Computed properties of Sb4Ta2O11 (P-1)

This crystal was built from Bi4Ta2O11 (P-1) by replacing Bi by Sb.

How was it computed?
The geometry is from r2SCAN (VASP, 520 eV cutoff) under symmetry constraints. Single-point runs followed with the hybrid HSE06 (VASP).

Computing times, on virtual CPUs of a shared Intel Xeon server
Method | k-points | One run
r2SCAN (VASP) | 3×3×2 | 4.9 min on 6 CPUs
mBJ (VASP) | 3×3×2 | 8 min on 4 CPUs
HLE17 (VASP) | 3×3×2 | 7.7 min on 4 CPUs
M05 (VASP) | 2×2×1 | 16 min on 8 CPUs
HSE06 (VASP) | 2×2×1 | 11 min on 8 CPUs
One run is the wall time to compute the 34-atom cell from scratch, at fixed geometry with those k-points, plus any analysis of its bands, orbitals and charges, which differs between methods.

Spin-orbit coupling is left out of the properties listed below, though the crystal holds Sb.

What does the calculation predict?
Method | Band gap (eV) | Formation energy (eV/atom) | Volume per atom (Å³) | Harmonic-mean hole mass (m_e)
r2SCAN | 3.06 | −2.133 | 14.68 | 2.42
HSE06 | 3.77 | n/a | n/a | n/a

In r2SCAN the gap is direct; the valence edge is mainly O p and Sb s.

What is known of its stability?
At 0 K, the machine-learned potential SevenNet-0 finds no imaginary vibration in a supercell of 68 atoms.

Where are the atoms?
data_Sb4Ta2O11
_symmetry_space_group_name_H-M 'P-1'
_symmetry_Int_Tables_number 2
_cell_length_a 6.662
_cell_length_b 7.554
_cell_length_c 10.087
_cell_angle_alpha 79.76
_cell_angle_beta 87.23
_cell_angle_gamma 89.76
loop_
_atom_site_label
_atom_site_fract_x
_atom_site_fract_y
_atom_site_fract_z
O1 0.0265 0.065 0.1084
O2 0.0815 0.6464 0.1245
O3 0.1554 0.2631 0.6584
O4 0.851 0.3587 0.2876
O5 0.2741 0.2493 0.2732
O6 0.2757 0.8751 0.2551
O7 0.6393 0.0517 0.2781
O8 0.5943 0.7786 0.1127
O9 0.5576 0.3883 0.1
O10 0.4964 0.5372 0.3341
O11 0.5314 0.2049 0.504
Ta1 0.4329 0.2032 0.6901
Ta2 0.5573 0.2936 0.316
Sb1 0.0625 0.0569 0.306
Sb2 0.0458 0.5457 0.3214
Sb3 0.2243 0.878 0.0441
Sb4 0.291 0.3877 0.0023